Crystal record: Al7N5P2 (I-4m2)

This crystal was derived from B7N5P2 (I-4m2; itself made from BN by substitution) by replacing B by Al.

How was it computed?
Structure relaxed by r2SCAN in the program VASP. Relaxed separately: PBEsol (VASP) and the machine-learned potential PET-MAD-S 1.6.

Computing times, on virtual CPUs of a shared Intel Xeon server
Method | k-points | One run
r2SCAN (VASP) | 10×10×10 | 4 min on 4 CPUs
PBEsol (VASP) | 10×10×10 | 2.7 min on 2 CPUs
HSE06 (VASP) | 6×6×6 | 38 min on 16 CPUs
PET-MAD-S 1.6 | n/a | under 1 s on 1 CPU
One run is the wall time to compute the 14-atom cell from scratch, at fixed geometry with those k-points, plus any analysis of its bands, orbitals and charges, which differs between methods.

The formation energy's elemental references include orthorhombic P. The density of states is a broadened average over interpolated bands, and can be 20% or more from the value at the Fermi level itself.

Where are the atoms?
The crystal is tetragonal (I-4m2). Its primitive cell in POSCAR format:
Al7N5P2
1.0
0 -3.3199 0
-3.3199 0 0
1.66 -1.66 -16.1532
Al N P
7 5 2
Direct
0.6233 0.3767 0.7534
0.0611 0.9389 0.8779
0.5 0.5 0
0.9389 0.0611 0.1221
0.3767 0.6233 0.2466
0.7816 0.2184 0.4368
0.2184 0.7816 0.5632
0.0916 0.4084 0.8168
0.5306 0.9694 0.9389
0.9694 0.5306 0.0611
0.4084 0.0916 0.1832
0.25 0.25 0.5
0.8292 0.6708 0.3416
0.6708 0.8292 0.6584

What does the calculation predict?
Property | Method and value
Formation energy (eV/atom) | r2SCAN gives −1.168, PBEsol gives −1.027, PET-MAD-S 1.6 gives −1.158
Volume per atom (Å³) | r2SCAN gives 12.72, PBEsol gives 12.75, PET-MAD-S 1.6 gives 12.77
Bulk modulus (GPa) | PET-MAD-S 1.6 gives 156
Density of states within 0.4 eV of E_F (states/eV per atom) | r2SCAN gives 0.06, PBEsol gives 0.10

It has no band gap in r2SCAN, and the states at the Fermi level are mainly P p.

What is known of its stability?
At 0 K, PET-MAD-S 1.6 finds no imaginary vibration in a supercell of 56 atoms.